Relaxed structures: Pd2Au3AgIn3

Hydrostatic pressure was applied to Pd2Au3AgIn3. The atoms and the lattice relaxed at each pressure.

Pd2Au3AgIn3 (P-62m), relaxed in PBEsol (GPAW):
{"group": "P-62m", "cell": {"a": 7.853, "c": 2.985}, "sites": [["Ag", "1b", 0, 0, 0.5], ["Au", "3f", 0, 0.2976, 0], ["In", "3g", 0, 0.6246, 0.5], ["Pd", "2c", "1/3", "2/3", 0]]}

Pd2Au3AgIn3 (P-62m), at 2.5 GPa, relaxed in r2SCAN (VASP):
{"group": "P-62m", "cell": {"a": 7.872, "c": 2.988}, "sites": [["Ag", "1b", 0, 0, 0.5], ["Au", "3f", 0, 0.2979, 0], ["In", "3g", 0, 0.6247, 0.5], ["Pd", "2c", "1/3", "2/3", 0]]}

Pd2Au3AgIn3 (P-62m), at 2.5 GPa, relaxed in PBEsol (GPAW):
{"group": "P-62m", "cell": {"a": 7.811, "c": 2.962}, "sites": [["Ag", "1b", 0, 0, 0.5], ["Au", "3f", 0, 0.298, 0], ["In", "3g", 0, 0.6256, 0.5], ["Pd", "2c", "1/3", "2/3", 0]]}

Pd2Au3AgIn3 (P-62m), at 5 GPa, relaxed in r2SCAN (VASP):
{"group": "P-62m", "cell": {"a": 7.831, "c": 2.966}, "sites": [["Ag", "1b", 0, 0, 0.5], ["Au", "3f", 0, 0.2982, 0], ["In", "3g", 0, 0.6257, 0.5], ["Pd", "2c", "1/3", "2/3", 0]]}

Pd2Au3AgIn3 (P-62m), at 5 GPa, relaxed in PBEsol (GPAW):
{"group": "P-62m", "cell": {"a": 7.774, "c": 2.942}, "sites": [["Ag", "1b", 0, 0, 0.5], ["Au", "3f", 0, 0.2983, 0], ["In", "3g", 0, 0.6264, 0.5], ["Pd", "2c", "1/3", "2/3", 0]]}

Pd2Au3AgIn3 (P-62m), at 10 GPa, relaxed in r2SCAN (VASP):
{"group": "P-62m", "cell": {"a": 7.76, "c": 2.928}, "sites": [["Ag", "1b", 0, 0, 0.5], ["Au", "3f", 0, 0.2987, 0], ["In", "3g", 0, 0.6271, 0.5], ["Pd", "2c", "1/3", "2/3", 0]]}

Pd2Au3AgIn3 (P-62m), at 10 GPa, relaxed in PBEsol (GPAW):
{"group": "P-62m", "cell": {"a": 7.707, "c": 2.907}, "sites": [["Ag", "1b", 0, 0, 0.5], ["Au", "3f", 0, 0.2988, 0], ["In", "3g", 0, 0.6275, 0.5], ["Pd", "2c", "1/3", "2/3", 0]]}
